Relaxed structures from a DFT study of interstitial Ti in Al2O3 (R-3c)

They can include metastable forms and reference structures, such as a clean host or a free molecule. Learned potentials proposed many of the starting structures, and made any amorphous part.

A periodic cell (Al32O48Ti, charge +3, net moment 1 μB), relaxed in HSE06:
81
Lattice="-4.7595 -8.2436 0 -9.5189 0 0 -4.7595 -2.7479 -8.6638" pbc="T T T"
Al -16.621 -9.616 -8.543
Al -14.23 -8.208 -8.402
Al -9.504 -8.24 -8.42
Al -11.854 -4.132 -8.421
Al -7.109 -4.109 -8.417
O -13.352 -9.622 -7.634
O -11.141 -8.367 -7.625
O -8.728 -6.767 -7.627
O -13.529 -6.717 -7.64
O -10.919 -5.495 -7.643
O -6.185 -5.482 -7.59
O -13.52 -4.19 -7.632
O -8.765 -4.231 -7.598
O -6.374 -2.62 -7.605
O -8.582 -9.578 -7.517
O -15.852 -8.351 -7.516
O -11.156 -2.67 -7.508
Al -11.868 -6.858 -6.951
Al -7.102 -6.847 -6.746
Al -9.465 -2.753 -6.741
Al -4.743 -2.745 -6.739
Al -11.865 -9.625 -6.299
Al -14.264 -5.472 -6.296
Al -9.467 -5.485 -6.289
Al -16.622 -9.623 -6.095
O -12.641 -8.128 -5.525
O -10.382 -6.9 -5.512
O -12.584 -5.569 -5.54
O -8.027 -2.726 -5.452
O -14.967 -9.745 -5.389
O -10.236 -9.712 -5.41
O -7.808 -8.114 -5.405
O -15.137 -6.851 -5.407
O -7.838 -5.605 -5.419
O -10.209 -4.037 -5.393
O -5.447 -3.997 -5.432
O -12.806 -2.742 -5.386
Al -14.251 -8.258 -4.607
Al -9.456 -8.255 -4.631
Al -11.883 -4.117 -4.605
Al -7.099 -4.093 -4.615
Al -11.88 -6.867 -4.505
Al -7.08 -6.861 -4.126
Al -4.723 -2.752 -4.1
Al -9.482 -2.724 -4.112
O -11.072 -8.154 -3.254
O -6.16 -8.227 -3.264
O -8.754 -7.068 -3.285
O -13.415 -6.926 -3.255
O -11.26 -5.528 -3.313
O -6.409 -5.375 -3.264
O -8.482 -3.983 -3.279
O -11.138 -2.895 -3.251
O -6.336 -2.853 -3.259
O -4.022 -1.258 -3.258
O -8.756 -1.215 -3.255
O -3.8 -4.129 -3.242
Ti -9.408 -5.476 -2.471
Al -7.117 -1.442 -2.452
Al -4.803 -5.45 -2.447
Al -2.345 -1.367 -2.429
Al -11.887 -6.867 -2.194
Al -14.319 -8.271 -1.925
Al -9.428 -8.313 -1.916
Al -7.08 -4.087 -1.935
Al -11.892 -4.029 -1.915
O -7.817 -8.341 -1.103
O -12.591 -8.202 -1.117
O -10.368 -6.843 -1.109
O -5.426 -6.737 -1.117
O -12.668 -5.575 -1.117
O -10.253 -4.238 -1.077
O -5.414 -4.239 -1.103
O -7.834 -2.582 -1.103
O -3.09 -2.598 -1.096
O -10.424 -1.381 -1.104
O -5.677 -1.355 -1.11
O -7.986 -5.451 -1.045
Al -7.093 -6.868 -0.258
Al -9.497 -2.723 -0.259
Al -4.719 -2.734 -0.258

A periodic cell (Al32O48Ti, charge +3, net moment 1 μB), relaxed in DD-RSH-CAM:
81
Lattice="-4.7595 -8.2436 0 -9.5189 0 0 -4.7595 -2.7479 -8.6638" pbc="T T T"
Al -7.174 -4.071 -8.459
Al -9.556 -8.219 -8.445
Al -11.914 -4.09 -8.433
O -8.579 -9.57 -7.581
O -13.474 -9.527 -7.581
O -15.747 -8.364 -7.642
O -11.224 -8.351 -7.586
O -13.579 -6.89 -7.579
O -8.968 -6.72 -7.619
O -11.022 -5.437 -7.593
O -6.157 -5.417 -7.623
O -13.555 -4.228 -7.59
O -8.8 -4.233 -7.598
O -11.185 -2.599 -7.574
O -6.454 -2.589 -7.594
Al -11.849 -6.818 -6.784
Ti -7.205 -6.787 -6.804
Al -9.538 -2.809 -6.778
Al -4.781 -2.723 -6.757
Al -14.279 -8.241 -6.525
Al -11.858 -9.643 -6.258
Al -9.582 -5.461 -6.274
Al -14.258 -5.379 -6.252
Al -16.745 -9.661 -6.244
O -15.015 -9.558 -5.455
O -12.781 -8.181 -5.454
O -15.062 -6.937 -5.453
O -10.253 -9.719 -5.435
O -7.866 -8.133 -5.405
O -10.507 -6.869 -5.436
O -12.644 -5.614 -5.441
O -7.946 -5.57 -5.375
O -5.524 -3.976 -5.433
O -10.278 -3.941 -5.435
O -12.863 -2.75 -5.425
O -8.11 -2.709 -5.447
Al -9.556 -8.241 -4.589
Al -11.929 -4.092 -4.589
Al -7.164 -4.089 -4.589
Al -14.3 -8.211 -4.217
Al -11.911 -6.818 -4.089
Al -7.204 -6.846 -4.059
Al -9.525 -2.736 -4.087
Al -4.785 -2.728 -4.083
O -11.03 -8.234 -3.298
O -8.843 -6.983 -3.307
O -6.413 -5.377 -3.298
O -11.198 -5.329 -3.31
O -8.602 -4.092 -3.293
O -3.85 -4.1 -3.264
O -11.189 -2.803 -3.294
O -6.444 -2.841 -3.272
O -4.063 -1.235 -3.255
O -6.258 -8.179 -3.191
O -13.532 -6.954 -3.184
O -8.831 -1.26 -3.189
Al -9.544 -5.474 -2.617
Al -4.78 -5.447 -2.411
Al -7.148 -1.362 -2.408
Al -2.416 -1.354 -2.417
Al -9.547 -8.243 -1.96
Al -11.937 -4.081 -1.954
Al -7.153 -4.087 -1.964
Al -14.292 -8.206 -1.763
O -10.299 -6.738 -1.203
O -8.06 -5.507 -1.187
O -10.252 -4.173 -1.177
O -12.641 -8.348 -1.054
O -7.91 -8.313 -1.075
O -5.492 -6.714 -1.055
O -12.815 -5.454 -1.062
O -5.523 -4.221 -1.126
O -7.897 -2.631 -1.081
O -3.126 -2.605 -1.091
O -10.485 -1.325 -1.077
O -5.716 -1.347 -1.102
Al -11.909 -6.864 -0.271
Al -7.138 -6.837 -0.274
Al -9.549 -2.683 -0.3
Al -4.805 -2.731 -0.283
Al -9.531 -5.48 -0.173
